Relaxed structures: ZnS

One point defect at a time was put into ZnS: S vacancy (site 3 of 4); S vacancy (site 4 of 4); Zn vacancy (site 1 of 4). The perfect cell has 32 atoms. Its lattice was held, and the atoms relaxed.

A neutral S vacancy (site 3 of 4) in ZnS (R3m), 32-atom cell, relaxed in PBEsol (VASP):
31
Lattice="7.5727 0 0 3.7863 6.5581 0 0 4.3721 12.398" pbc="T T T"
Zn 1.894 3.286 0.024
Zn 3.751 6.516 0.08
Zn 7.609 6.516 0.08
S 5.68 3.231 2.288
S 1.893 3.23 2.36
S 3.695 6.427 2.427
S 7.665 6.427 2.427
Zn 3.798 2.095 3.042
Zn 7.561 2.094 3.042
Zn 5.68 5.435 3.112
Zn 9.465 5.278 3.607
S 3.727 2.209 5.379
S 7.633 2.209 5.379
S 5.68 5.367 5.428
Zn 3.408 4.506 5.961
Zn 7.951 4.506 5.96
Zn 5.68 7.547 6.171
Zn 9.466 8.164 6.335
S 3.731 4.43 8.375
S 7.629 4.43 8.375
S 5.68 7.662 8.496
S 9.466 7.694 8.551
Zn 5.68 5.446 9.206
Zn 3.818 8.824 9.263
Zn 7.542 8.823 9.263
Zn 1.894 5.455 9.359
S 5.68 5.418 11.569
S 3.788 8.736 11.598
S 7.572 8.736 11.598
S 1.894 5.432 11.698
Zn 5.68 7.612 12.361

A neutral S vacancy (site 4 of 4) in ZnS (R3m), 32-atom cell, relaxed in PBEsol (VASP):
31
Lattice="7.5727 0 0 3.7863 6.5581 0 0 4.3721 12.398" pbc="T T T"
Zn 1.9 3.296 0.041
Zn 7.728 6.661 0.525
S 5.681 3.213 2.301
S 3.719 6.612 2.301
S 1.955 3.327 2.357
Zn 3.839 1.797 2.865
Zn 9.144 5.725 2.865
Zn 7.647 2.242 3.125
Zn 5.219 5.212 3.235
S 3.757 2.116 5.274
S 9.379 5.494 5.274
S 7.538 2.179 5.449
S 5.633 5.451 5.445
Zn 3.676 4.321 6.098
Zn 7.574 4.372 6.212
Zn 9.406 7.63 6.217
Zn 5.669 7.671 6.212
S 3.776 4.379 8.456
S 7.593 4.405 8.548
S 5.707 7.671 8.548
S 9.451 7.655 8.557
Zn 5.659 5.466 9.319
Zn 3.79 8.759 9.307
Zn 1.94 5.466 9.389
Zn 7.585 8.803 9.389
S 3.812 8.772 11.634
S 2.045 5.458 11.74
S 5.71 5.496 11.661
S 7.631 8.898 11.74
Zn 0.074 4.42 12.359
Zn 5.747 7.71 12.359

A neutral Zn vacancy (site 1 of 4) in ZnS (R3m), 32-atom cell, spin-polarized, relaxed in PBEsol (VASP):
{"group": "R3m", "cell": {"a": 7.573, "c": 37.194}, "sites": [["S", "3a", 0, 0, 0.0629], ["S", "3a", 0, 0, 0.4754], ["S", "3a", 0, 0, 0.6462], ["S", "3a", 0, 0, 0.8956], ["S", "9b", 0.0062, 0.5031, 0.0633], ["S", "9b", 0.167, 0.3339, 0.2289], ["S", "9b", 0.1671, 0.3343, 0.9794], ["S", "9b", 0.1674, 0.3349, 0.8123], ["Zn", "3a", 0, 0, 0.0006], ["Zn", "3a", 0, 0, 0.5837], ["Zn", "3a", 0, 0, 0.8326], ["Zn", "9b", 0.0064, 0.5032, 0.4162], ["Zn", "9b", 0.1668, 0.3336, 0.3354], ["Zn", "9b", 0.1669, 0.3338, 0.9167], ["Zn", "9b", 0.1725, 0.345, 0.1657]]}
